Relaxed structures: CsYIn2Br6

In CsYIn2Br6, a fraction x of the Br atoms was replaced by I. Every composition used one cell of 10 atoms with 6 of these sites, and the atoms and the lattice relaxed.

CsYIn2Br6 (R3), relaxed in LDA (CP2K) (doubtful: it relaxed to a cell whose proportions differ from the given one's by over 8%):
{"group": "R3", "cell": {"a": 8.029, "c": 19.341}, "sites": [["Br", "9b", 0.068, 0.3643, 0.1049], ["Br", "9b", 0.1007, 0.7228, 0.2753], ["Cs", "3a", 0, 0, 0.9815], ["In", "3a", 0, 0, 0.1975], ["In", "3a", 0, 0, 0.7272], ["Y", "3a", 0, 0, 0.5155]]}

CsYIn2I2Br4 (P1), relaxed in r2SCAN (our DFT code):
10
Lattice="4.1533 1.3071 6.8112 -5.3259 1.715 7.3199 -0.2087 -4.5474 7.5782" pbc="T T T"
In -0.635 -0.833 4.065
Cs -0.053 -4.03 7.247
Br 1.198 -1.17 9.343
I -2.133 1.349 9.638
Br -2.074 -3.015 10.177
Y -0.718 -0.803 11.284
Br 1.076 0.862 12.63
Br -2.698 -0.248 13.181
I 0.296 -2.861 13.392
In -0.769 -0.758 15.669

CsYIn2I2Br4 (P1), relaxed in LDA (CP2K):
10
Lattice="3.9015 1.2658 6.5281 -5.0171 1.5455 7.0448 -0.2758 -4.3937 7.3084" pbc="T T T"
In -0.375 -0.939 3.826
Cs -0.162 -3.909 6.869
Br 1.057 -1.063 8.845
I -2.131 1.358 9.353
Br -2.049 -3.019 9.793
Y -0.708 -0.85 10.859
Br 1.112 0.62 12.275
Br -2.683 -0.242 12.682
I 0.096 -2.892 12.967
In -0.781 -0.678 15.108

CsYIn2I4Br2 (P1), relaxed in r2SCAN (our DFT code):
10
Lattice="3.8455 2.3078 7.4429 -4.3041 2.7531 7.5607 0.1524 -5.127 7.5263" pbc="T T T"
In 0.198 -0.004 4.488
I -1.43 1.981 9.875
I -1.146 -2.463 10.071
I 2.428 0.004 10.203
Y -0.22 -0.076 11.744
Br -2.502 0.247 13.316
Br 0.585 -1.971 13.641
I 1.133 1.958 13.615
Cs 3.842 -2.797 14.82
In -0.288 0 15.987

CsYIn2I4Br2 (P1), relaxed in LDA (CP2K):
10
Lattice="3.7966 2.1951 6.9567 -4.3107 2.625 7.1045 0.1181 -4.8205 7.0325" pbc="T T T"
In 0.172 0.069 4.187
I -1.589 1.905 9.2
I -1.105 -2.373 9.356
I 2.298 0.056 9.431
Y -0.253 -0.029 11.012
Br -2.415 0.414 12.672
I 1.22 1.847 12.829
Br 0.424 -1.951 12.869
Cs 3.712 -2.624 13.552
In -0.355 0.059 15.12

CsYIn2I5Br (P1), relaxed in r2SCAN (our DFT code):
10
Lattice="4.2228 2.456 7.5788 -4.3329 2.5731 7.6025 0.0445 -4.9701 7.5717" pbc="T T T"
In 0.056 -0.071 4.444
I 2.434 0.123 10.124
I -1.382 2.131 10.101
I -1.253 -2.288 10.197
Y -0.095 0.012 11.826
Br -2.282 0.334 13.539
I 1.377 1.947 13.719
I 0.833 -2.18 13.771
Cs -4.193 -2.233 15.107
In -0.083 0.099 16.154

CsYIn2I6 (R3), relaxed in PBEsol (our DFT code):
{"group": "R3", "cell": {"a": 8.46, "c": 22.598}, "sites": [["Cs", "3a", 0, 0, 0.9991], ["I", "9b", 0.0049, 0.2966, 0.5546], ["I", "9b", 0.028, 0.6081, 0.064], ["In", "3a", 0, 0, 0.291], ["In", "3a", 0, 0, 0.8106], ["Y", "3a", 0, 0, 0.4811]]}

CsYIn2I6 (R3), relaxed in LDA (CP2K):
{"group": "R3", "cell": {"a": 8.362, "c": 21.743}, "sites": [["Cs", "3a", 0, 0, 0.9911], ["I", "9b", 0.0508, 0.3668, 0.1087], ["I", "9b", 0.0944, 0.7371, 0.2736], ["In", "3a", 0, 0, 0.1883], ["In", "3a", 0, 0, 0.7158], ["Y", "3a", 0, 0, 0.5203]]}
